Relaxed structures: Pt5Zn4Ga

Films of Pt5Zn4Ga were cut with (110) or (101) faces. Each has the bulk's composition, and bare surfaces. Indices refer to the conventional cell of the ordered crystal (P4/mmm). On the tetragonal axes of the simpler crystal in which Zn and Ga aren't told apart, (110) is of the type {110} and (101) is of the type {501}. The in-plane lattice was held at the bulk's, and all atoms relaxed.

The (110) surface of Pt5Zn4Ga (P4/mmm), 8.0 Å film, relaxed in r2SCAN:
40
Lattice="17.5385 0 0 0 4.0328 0 0 0 19.0123" pbc="T T F"
Ga 8.769 0 5.994
Zn 1.765 0 6.432
Zn 15.774 0 6.432
Zn 5.304 0 6.451
Zn 12.235 0 6.451
Pt 7.26 2.016 6.52
Pt 10.279 2.016 6.52
Pt 0 2.016 6.615
Pt 3.518 2.016 6.597
Pt 14.021 2.016 6.597
Zn 5.317 2.016 8.44
Zn 12.221 2.016 8.44
Pt 0 0 8.517
Pt 3.557 0 8.523
Pt 7.057 0 8.514
Pt 10.481 0 8.514
Pt 13.981 0 8.523
Zn 1.772 2.016 8.514
Ga 8.769 2.016 8.504
Zn 15.766 2.016 8.514
Zn 1.772 0 10.498
Ga 8.769 0 10.508
Zn 15.766 0 10.498
Pt 0 2.016 10.496
Pt 3.557 2.016 10.49
Pt 7.057 2.016 10.498
Pt 10.481 2.016 10.498
Pt 13.981 2.016 10.49
Zn 5.317 0 10.572
Zn 12.221 0 10.572
Pt 0 0 12.397
Pt 3.518 0 12.416
Pt 14.021 0 12.416
Pt 7.26 0 12.492
Pt 10.279 0 12.492
Zn 1.765 2.016 12.58
Zn 5.304 2.016 12.561
Zn 12.235 2.016 12.561
Zn 15.774 2.016 12.58
Ga 8.769 2.016 13.019

The (110) surface of Pt5Zn4Ga (P4/mmm), 8.0 Å film, relaxed in PBEsol:
40
Lattice="17.5228 0 0 0 4.0082 0 0 0 19.0123" pbc="T T F"
Ga 8.761 0 6.036
Zn 1.767 0 6.457
Zn 5.303 0 6.451
Zn 12.22 0 6.451
Zn 15.756 0 6.457
Pt 7.227 2.004 6.536
Pt 10.296 2.004 6.536
Pt 0 2.004 6.643
Pt 3.521 2.004 6.616
Pt 14.001 2.004 6.616
Pt 0 0 8.527
Pt 3.564 0 8.528
Pt 7.058 0 8.518
Pt 10.465 0 8.518
Pt 13.959 0 8.528
Zn 1.778 2.004 8.524
Zn 5.318 2.004 8.451
Ga 8.761 2.004 8.498
Zn 12.205 2.004 8.451
Zn 15.745 2.004 8.524
Zn 1.778 0 10.488
Ga 8.761 0 10.515
Zn 15.745 0 10.488
Pt 0 2.004 10.485
Pt 3.564 2.004 10.485
Pt 7.058 2.004 10.494
Pt 10.465 2.004 10.494
Pt 13.959 2.004 10.485
Zn 5.318 0 10.561
Zn 12.205 0 10.561
Pt 0 0 12.369
Pt 3.521 0 12.396
Pt 14.001 0 12.396
Pt 7.227 0 12.476
Pt 10.296 0 12.476
Zn 1.767 2.004 12.555
Zn 5.303 2.004 12.561
Zn 12.22 2.004 12.561
Zn 15.756 2.004 12.555
Ga 8.761 2.004 12.976

The (101) surface of Pt5Zn4Ga (P4/mmm), 8.4 Å film, relaxed in r2SCAN:
30
Lattice="17.7688 0 0 0 2.8516 0 0 0 20.8413" pbc="T T F"
Zn 1.742 1.426 6.513
Pt 11.562 0 6.683
Pt 14.548 0 6.751
Pt 17.419 0 6.997
Zn 5.621 1.426 7.568
Ga 9.766 1.426 7.638
Pt 3.491 0 7.738
Pt 7.674 0 8.208
Zn 12.948 1.426 8.234
Zn 15.712 1.426 8.502
Zn 0.745 1.426 8.893
Pt 10.075 0 9.908
Zn 3.954 1.426 9.909
Pt 14.04 0 10.142
Pt 16.863 0 10.421
Ga 7.978 1.426 10.421
Pt 1.917 0 10.7
Pt 5.882 0 10.934
Zn 12.003 1.426 10.933
Zn 15.211 1.426 11.948
Zn 0.245 1.426 12.339
Pt 8.283 0 12.633
Zn 3.008 1.426 12.607
Pt 12.466 0 13.103
Ga 6.19 1.426 13.203
Zn 10.336 1.426 13.273
Pt 16.306 0 13.844
Pt 1.409 0 14.09
Pt 4.395 0 14.159
Zn 14.215 1.426 14.328

The (101) surface of Pt5Zn4Ga (P4/mmm), 8.4 Å film, relaxed in PBEsol:
30
Lattice="17.7505 0 0 0 2.8342 0 0 0 20.8413" pbc="T T F"
Zn 1.583 1.417 6.464
Pt 11.433 0 6.729
Pt 14.352 0 6.88
Pt 17.254 0 7.023
Ga 9.559 1.417 7.557
Zn 5.395 1.417 7.656
Pt 3.209 0 7.877
Pt 7.497 0 8.253
Zn 12.739 1.417 8.35
Zn 15.634 1.417 8.551
Zn 0.743 1.417 8.869
Pt 10.041 0 9.815
Zn 4.002 1.417 9.958
Pt 14.023 0 10.156
Pt 16.845 0 10.421
Ga 7.97 1.417 10.421
Pt 1.917 0 10.685
Zn 11.938 1.417 10.883
Pt 5.899 0 11.026
Zn 15.197 1.417 11.972
Zn 0.306 1.417 12.29
Zn 3.201 1.417 12.491
Pt 8.443 0 12.588
Pt 12.731 0 12.964
Zn 10.545 1.417 13.186
Ga 6.382 1.417 13.284
Pt 16.436 0 13.818
Pt 1.588 0 13.961
Pt 4.507 0 14.112
Zn 14.357 1.417 14.377
